Relaxed structures: Hf3NbAl8

In Hf3NbAl8, one Al atom in 24 (site 2 of 4) was replaced by Si, Zn or Ga. All runs used one cell of 36 atoms, in which the atoms and the lattice relaxed.

Hf3NbAl8 (Cm), relaxed in r2SCAN:
{"group": "Cm", "cell": {"a": 9.038, "b": 5.218, "c": 9.045, "beta": 109.46}, "sites": [["Al", "2a", 0.186, 0, 0.558], ["Al", "2a", 0.1862, 0.5, 0.0588], ["Al", "2a", 0.4361, 0.5, 0.3076], ["Al", "2a", 0.4368, 0, 0.8099], ["Al", "4b", 0.1857, 0.2496, 0.3076], ["Al", "4b", 0.1865, 0.2502, 0.8099], ["Hf", "2a", 0.3738, 0.5, 0.6208], ["Hf", "2a", 0.4971, 0, 0.4919], ["Hf", "2a", 0.4996, 0.5, 0.9993], ["Nb", "2a", 0.3744, 0, 0.122]]}

Hf3NbAl8 (Cm), relaxed in PBEsol:
{"group": "Cm", "cell": {"a": 9.008, "b": 5.201, "c": 9.016, "beta": 109.45}, "sites": [["Al", "2a", 0.186, 0, 0.558], ["Al", "2a", 0.1863, 0.5, 0.0588], ["Al", "2a", 0.4361, 0.5, 0.3074], ["Al", "2a", 0.4368, 0, 0.8101], ["Al", "4b", 0.1856, 0.2495, 0.3074], ["Al", "4b", 0.1866, 0.2501, 0.8101], ["Hf", "2a", 0.3738, 0.5, 0.6208], ["Hf", "2a", 0.4972, 0, 0.492], ["Hf", "2a", 0.4996, 0.5, 0.9992], ["Nb", "2a", 0.3743, 0, 0.122]]}

Hf3NbAl8 (Cm), relaxed in HSE06:
{"group": "Cm", "cell": {"a": 9.047, "b": 5.224, "c": 9.055, "beta": 109.46}, "sites": [["Al", "2a", 0.1859, 0, 0.558], ["Al", "2a", 0.1862, 0.5, 0.0588], ["Al", "2a", 0.4361, 0.5, 0.3075], ["Al", "2a", 0.4369, 0, 0.8101], ["Al", "4b", 0.1856, 0.2495, 0.3075], ["Al", "4b", 0.1866, 0.2502, 0.8101], ["Hf", "2a", 0.3739, 0.5, 0.6208], ["Hf", "2a", 0.4968, 0, 0.4911], ["Hf", "2a", 0.4996, 0.5, 0.9996], ["Nb", "2a", 0.3746, 0, 0.1223]]}

Si substituting for Al (site 2 of 4) in Hf3NbAl8 (Cm), 1 in 24, relaxed in r2SCAN:
36
Lattice="-0.001 9.0231 -0.0003 7.8128 4.5107 -0.0005 -2.6038 -1.5033 -8.5043" pbc="T T T"
Al 0.002 0.001 -8.006
Al 2.603 4.513 -8.006
Al 5.209 9.021 -8.006
Nb 2.614 1.509 -7.459
Nb -0.011 6.022 -7.454
Nb 5.209 6.002 -7.455
Al -1.31 -0.756 -5.885
Al -0.002 1.505 -5.885
Al -1.299 3.76 -5.887
Al 1.301 3.757 -5.886
Al 3.914 3.755 -5.885
Al 2.606 6.018 -5.887
Al 1.302 8.269 -5.885
Al 3.903 8.272 -5.886
Al 5.208 10.535 -5.885
Hf 2.617 1.511 -4.32
Hf -0.012 6.022 -4.321
Hf 5.209 6.002 -4.322
Al 0 3.008 -3.759
Si 5.208 3.007 -3.773
Al 2.604 7.519 -3.759
Hf -0.018 -0.01 -3.225
Hf 2.621 4.502 -3.224
Hf 5.208 9.042 -3.224
Al 1.306 2.254 -1.619
Al 3.909 2.257 -1.626
Al 0 4.515 -1.618
Al 5.208 4.508 -1.626
Al 1.299 6.766 -1.619
Al 3.909 6.766 -1.618
Al 6.508 6.765 -1.619
Al 2.604 9.027 -1.619
Al 6.507 11.279 -1.626
Hf 2.611 4.507 -0.013
Hf 7.807 4.508 -0.007
Hf 5.208 9.03 -0.013

Si substituting for Al (site 2 of 4) in Hf3NbAl8 (Cm), 1 in 24, relaxed in PBEsol:
36
Lattice="-0.001 8.9934 -0.0004 7.7871 4.4959 -0.0008 -2.595 -1.4982 -8.4784" pbc="T T T"
Al 0.002 0.001 -7.981
Al 2.595 4.497 -7.981
Al 5.191 8.992 -7.982
Nb 2.606 1.504 -7.435
Nb -0.011 6.002 -7.433
Nb 5.191 5.983 -7.433
Al -1.305 -0.753 -5.87
Al -0.001 1.501 -5.869
Al -1.295 3.747 -5.871
Al 1.297 3.745 -5.87
Al 3.901 3.743 -5.869
Al 2.597 5.998 -5.872
Al 1.298 8.242 -5.869
Al 3.891 8.244 -5.87
Al 5.191 10.501 -5.869
Hf 2.61 1.507 -4.306
Hf -0.013 6.003 -4.307
Hf 5.192 5.981 -4.308
Si 5.192 2.997 -3.761
Al 0 2.998 -3.748
Al 2.596 7.494 -3.748
Hf -0.019 -0.011 -3.216
Hf 2.613 4.486 -3.214
Hf 5.191 9.013 -3.215
Al 1.3 2.247 -1.612
Al 3.897 2.25 -1.619
Al 0.001 4.499 -1.611
Al 5.191 4.493 -1.62
Al 1.295 6.743 -1.612
Al 3.896 6.744 -1.612
Al 6.487 6.743 -1.613
Al 2.595 8.996 -1.613
Al 6.485 11.242 -1.62
Hf 2.602 4.493 -0.013
Hf 7.782 4.493 -0.008
Hf 5.191 9.001 -0.014

Si substituting for Al (site 2 of 4) in Hf3NbAl8 (Cm), 1 in 24, relaxed in HSE06:
36
Lattice="-0.0012 9.0317 -0.0005 7.8199 4.5148 -0.0011 -2.6058 -1.5045 -8.5158" pbc="T T T"
Al 0.002 0.001 -8.017
Al 2.605 4.519 -8.018
Al 5.215 9.028 -8.018
Nb 2.62 1.513 -7.465
Nb -0.013 6.03 -7.457
Nb 5.214 6.006 -7.458
Al -1.311 -0.757 -5.897
Al -0.002 1.507 -5.894
Al -1.299 3.764 -5.896
Al 1.302 3.76 -5.895
Al 3.919 3.758 -5.897
Al 2.609 6.024 -5.897
Al 1.303 8.276 -5.895
Al 3.906 8.28 -5.896
Al 5.213 10.546 -5.898
Hf 2.619 1.512 -4.333
Hf -0.012 6.028 -4.336
Hf 5.213 6.008 -4.336
Al 0 3.011 -3.765
Si 5.213 3.009 -3.783
Al 2.606 7.527 -3.765
Hf -0.018 -0.01 -3.228
Hf 2.624 4.505 -3.226
Hf 5.213 9.051 -3.227
Al 1.307 2.256 -1.619
Al 3.912 2.258 -1.625
Al 0.001 4.52 -1.619
Al 5.212 4.513 -1.625
Al 1.3 6.771 -1.619
Al 3.913 6.773 -1.62
Al 6.513 6.772 -1.62
Al 2.606 9.036 -1.62
Al 6.513 11.289 -1.625
Hf 2.614 4.511 -0.012
Hf 7.813 4.511 -0.005
Hf 5.212 9.04 -0.012

Zn substituting for Al (site 2 of 4) in Hf3NbAl8 (Cm), 1 in 24, relaxed in r2SCAN:
36
Lattice="-0.0001 9.0425 -0.0001 7.8309 4.5212 -0.0003 -2.6101 -1.5069 -8.4899" pbc="T T T"
Al 0.001 0 -7.99
Al 2.623 4.5 -7.99
Al 5.209 9.064 -7.99
Nb 2.606 1.505 -7.461
Nb -0.003 6.026 -7.447
Nb 5.217 6.027 -7.447
Al -0.004 1.507 -5.876
Al -1.304 3.772 -5.881
Al 1.308 3.765 -5.876
Al 2.615 6.027 -5.881
Al 1.303 8.286 -5.876
Al 3.914 8.293 -5.876
Al -1.31 -0.756 -5.842
Al 3.922 3.765 -5.838
Al 5.221 10.556 -5.838
Hf 2.602 1.502 -4.317
Hf 0.012 6.024 -4.319
Hf 5.223 6.041 -4.319
Al -0.001 3.016 -3.751
Zn 5.221 3.014 -3.75
Al 2.612 7.534 -3.751
Hf 0.011 0.006 -3.216
Hf 2.597 4.527 -3.216
Hf 5.219 9.028 -3.217
Al 3.919 2.263 -1.653
Al 5.221 4.516 -1.657
Al 6.521 11.306 -1.657
Al 1.309 2.263 -1.617
Al -0.004 4.525 -1.612
Al 1.301 6.785 -1.616
Al 3.916 6.777 -1.612
Al 6.526 6.777 -1.617
Al 2.614 9.044 -1.617
Hf 0.001 0.001 0
Hf 2.613 4.522 -0.012
Hf 5.223 9.045 -0.012

Zn substituting for Al (site 2 of 4) in Hf3NbAl8 (Cm), 1 in 24, relaxed in PBEsol:
36
Lattice="-0.0003 9.0121 -0.0002 7.8042 4.5058 -0.0004 -2.601 -1.5017 -8.4599" pbc="T T T"
Al 0.001 0.001 -7.962
Al 2.616 4.482 -7.962
Al 5.189 9.036 -7.962
Nb 2.598 1.5 -7.436
Nb -0.003 6.006 -7.42
Nb 5.2 6.007 -7.42
Al -0.004 1.503 -5.857
Al -1.299 3.759 -5.864
Al 1.303 3.752 -5.858
Al 2.606 6.007 -5.864
Al 1.299 8.257 -5.857
Al 3.9 8.264 -5.858
Al -1.306 -0.754 -5.821
Al 3.909 3.752 -5.815
Al 5.204 10.521 -5.816
Hf 2.593 1.497 -4.301
Hf 0.012 6.004 -4.303
Hf 5.205 6.02 -4.303
Al -0.001 3.007 -3.738
Zn 5.203 3.004 -3.738
Al 2.603 7.507 -3.738
Hf 0.01 0.006 -3.205
Hf 2.589 4.511 -3.205
Hf 5.201 8.998 -3.205
Al 5.203 4.5 -1.653
Al 6.499 11.268 -1.653
Al 1.304 2.256 -1.609
Al 3.906 2.255 -1.648
Al -0.004 4.509 -1.603
Al 1.297 6.762 -1.609
Al 3.902 6.754 -1.603
Al 6.504 6.754 -1.609
Al 2.605 9.013 -1.609
Hf 0.001 0 0
Hf 2.604 4.506 -0.013
Hf 5.204 9.014 -0.013

Zn substituting for Al (site 2 of 4) in Hf3NbAl8 (Cm), 1 in 24, relaxed in HSE06:
36
Lattice="-0.0003 9.053 0.0001 7.8397 4.5263 0.0001 -2.6134 -1.5088 -8.5052" pbc="T T T"
Hf -2.611 -1.508 -8.503
Al 0 0 -8.004
Al 2.625 4.507 -8.004
Al 5.215 9.073 -8.004
Nb 2.607 1.505 -7.473
Nb -0.004 6.031 -7.458
Nb 5.221 6.034 -7.458
Al -1.311 -0.757 -5.857
Al -0.003 1.509 -5.887
Al -1.306 3.776 -5.892
Al 1.309 3.769 -5.887
Al 3.925 3.77 -5.852
Al 2.617 6.034 -5.892
Al 1.304 8.296 -5.887
Al 3.919 8.302 -5.887
Al 5.227 10.567 -5.852
Hf 2.604 1.503 -4.331
Hf 0.013 6.03 -4.333
Hf 5.229 6.049 -4.333
Al -0.001 3.02 -3.758
Zn 5.227 3.018 -3.756
Al 2.614 7.542 -3.758
Hf 0.012 0.007 -3.223
Hf 2.598 4.532 -3.222
Hf 5.224 9.037 -3.222
Al 3.923 2.265 -1.651
Al 5.227 4.522 -1.654
Al 6.529 11.319 -1.654
Al 1.31 2.266 -1.619
Al -0.004 4.53 -1.614
Al 1.303 6.792 -1.618
Al 3.92 6.785 -1.614
Al 6.533 6.785 -1.618
Al 2.617 9.054 -1.619
Hf 2.617 4.528 -0.009
Hf 5.229 9.055 -0.009

Ga substituting for Al (site 2 of 4) in Hf3NbAl8 (Cm), 1 in 24, relaxed in r2SCAN:
36
Lattice="-0.0004 9.0388 -0.0002 7.8273 4.5191 -0.0004 -2.6088 -1.5062 -8.5102" pbc="T T T"
Al 0 0 -8.011
Al 2.607 4.524 -8.011
Al 5.221 9.035 -8.011
Nb 2.61 1.507 -7.474
Nb -0.006 6.026 -7.462
Nb 5.216 6.02 -7.462
Al -1.307 -0.755 -5.892
Al -0.002 1.508 -5.889
Al -1.302 3.767 -5.889
Al 1.304 3.764 -5.89
Al 3.917 3.765 -5.893
Al 2.612 6.028 -5.889
Al 1.305 8.283 -5.89
Al 3.912 8.286 -5.89
Al 5.219 10.548 -5.893
Hf 2.607 1.505 -4.327
Hf 0.005 6.025 -4.328
Hf 5.22 6.031 -4.329
Al 0.001 3.012 -3.761
Ga 5.219 3.013 -3.763
Al 2.609 7.533 -3.761
Hf 0.001 0.001 -3.224
Hf 2.605 4.52 -3.224
Hf 5.216 9.035 -3.224
Al 1.308 2.26 -1.621
Al 3.913 2.259 -1.622
Al -0.002 4.522 -1.622
Al 5.218 4.52 -1.619
Al 1.302 6.779 -1.621
Al 3.915 6.776 -1.623
Al 6.522 6.776 -1.621
Al 2.611 9.041 -1.621
Al 6.523 11.298 -1.619
Hf -0.001 -0.001 -0.006
Hf 2.613 4.519 -0.012
Hf 5.219 9.043 -0.012

Ga substituting for Al (site 2 of 4) in Hf3NbAl8 (Cm), 1 in 24, relaxed in PBEsol:
36
Lattice="-0.0006 9.0084 -0.0003 7.8006 4.5037 -0.0006 -2.5997 -1.5009 -8.4829" pbc="T T T"
Al 0.001 0 -7.985
Al 2.599 4.508 -7.985
Al 5.203 9.005 -7.985
Nb 2.602 1.502 -7.45
Nb -0.006 6.007 -7.438
Nb 5.198 6 -7.438
Al -1.303 -0.752 -5.874
Al -0.002 1.504 -5.873
Al -1.297 3.755 -5.872
Al 1.299 3.751 -5.873
Al 3.904 3.752 -5.875
Al 2.602 6.008 -5.872
Al 1.301 8.255 -5.873
Al 3.898 8.258 -5.873
Al 5.201 10.513 -5.876
Hf 2.599 1.5 -4.313
Hf 0.004 6.005 -4.314
Hf 5.202 6.01 -4.314
Ga 5.201 3.003 -3.752
Al 0.001 3.002 -3.749
Al 2.6 7.508 -3.75
Hf 0.001 0.001 -3.213
Hf 2.597 4.504 -3.214
Hf 5.198 9.005 -3.214
Al 1.303 2.253 -1.614
Al 3.9 2.252 -1.616
Al -0.002 4.507 -1.615
Al 5.2 4.504 -1.613
Al 1.297 6.757 -1.614
Al 3.901 6.754 -1.616
Al 6.5 6.754 -1.614
Al 2.602 9.01 -1.614
Al 6.5 11.26 -1.614
Hf -0.002 -0.001 -0.006
Hf 2.604 4.503 -0.012
Hf 5.201 9.012 -0.013

Ga substituting for Al (site 2 of 4) in Hf3NbAl8 (Cm), 1 in 24, relaxed in HSE06:
36
Lattice="-0.0007 9.0482 -0.0002 7.8349 4.5235 -0.0003 -2.6114 -1.5077 -8.5231" pbc="T T T"
Al 0 0 -8.023
Al 2.608 4.53 -8.023
Al 5.227 9.042 -8.023
Nb 2.611 1.508 -7.484
Nb -0.008 6.032 -7.47
Nb 5.219 6.026 -7.47
Al -1.309 -0.755 -5.905
Al -0.002 1.51 -5.899
Al -1.303 3.771 -5.898
Al 1.305 3.768 -5.9
Al 3.921 3.769 -5.906
Al 2.614 6.035 -5.898
Al 1.306 8.292 -5.9
Al 3.915 8.294 -5.9
Al 5.224 10.559 -5.906
Hf 2.61 1.507 -4.34
Hf 0.005 6.031 -4.342
Hf 5.225 6.037 -4.342
Al 0.001 3.015 -3.767
Ga 5.224 3.016 -3.769
Al 2.611 7.541 -3.768
Hf 0.001 0 -3.228
Hf 2.606 4.524 -3.228
Hf 5.22 9.044 -3.228
Al 1.309 2.263 -1.622
Al 3.916 2.261 -1.62
Al -0.002 4.527 -1.624
Al 5.223 4.524 -1.616
Al 1.303 6.786 -1.621
Al 3.919 6.783 -1.624
Al 6.527 6.783 -1.622
Al 2.614 9.051 -1.622
Al 6.529 11.309 -1.616
Hf -0.001 -0.001 -0.003
Hf 2.617 4.523 -0.009
Hf 5.225 9.053 -0.009
